Relaxed structures: C10H8As3O6V

In C10H8As3O6V, every V atom was replaced by Nb or Ta. Each began in the structure of C10H8As3O6V, and the atoms and the lattice relaxed within its symmetry.

C10H8As3O6Nb (C2), unstable to distortion according to a learned potential, relaxed in r2SCAN+D3(BJ)-ATM:
{"group": "C2", "cell": {"a": 10.111, "b": 14.989, "c": 6.495, "beta": 128.75}, "sites": [["As", "2a", 0, 0.8021, 0], ["As", "4c", 0.08, 0.4129, 0.3649], ["C", "2a", 0, 0.9957, 0], ["C", "2b", 0, 0.481, 0.5], ["C", "4c", 0.0473, 0.2988, 0.4607], ["C", "4c", 0.0801, 0.9564, 0.9033], ["C", "4c", 0.0926, 0.864, 0.8892], ["C", "4c", 0.1574, 0.7884, 0.8105], ["H", "2a", 0, 0.068, 0], ["H", "2b", 0, 0.5532, 0.5], ["H", "4c", 0.0869, 0.2398, 0.4159], ["H", "4c", 0.132, 0.0023, 0.8402], ["H", "4c", 0.2383, 0.9321, 0.4975], ["Nb", "2a", 0, 0.6396, 0], ["O", "4c", 0.1254, 0.7068, 0.848], ["O", "4c", 0.1661, 0.5759, 0.264], ["O", "4c", 0.2314, 0.8026, 0.7213]]}

C10H8As3O6Ta (C2), unstable to distortion according to a learned potential, relaxed in r2SCAN+D3(BJ)-ATM:
{"group": "C2", "cell": {"a": 10.07, "b": 14.708, "c": 6.547, "beta": 128.5}, "sites": [["As", "2a", 0, 0.8044, 0], ["As", "4c", 0.0833, 0.4124, 0.37], ["C", "2a", 0, 0.9999, 0], ["C", "2b", 0, 0.4816, 0.5], ["C", "4c", 0.0487, 0.2959, 0.4632], ["C", "4c", 0.081, 0.9603, 0.9038], ["C", "4c", 0.0932, 0.8659, 0.8888], ["C", "4c", 0.1557, 0.7871, 0.8101], ["H", "2a", 0, 0.0736, 0], ["H", "2b", 0, 0.5552, 0.5], ["H", "4c", 0.0898, 0.2357, 0.4211], ["H", "4c", 0.1332, 0.0072, 0.8417], ["H", "4c", 0.234, 0.9309, 0.4896], ["O", "4c", 0.1225, 0.7038, 0.8498], ["O", "4c", 0.167, 0.5739, 0.2631], ["O", "4c", 0.2283, 0.7993, 0.7185], ["Ta", "2a", 0, 0.6399, 0]]}
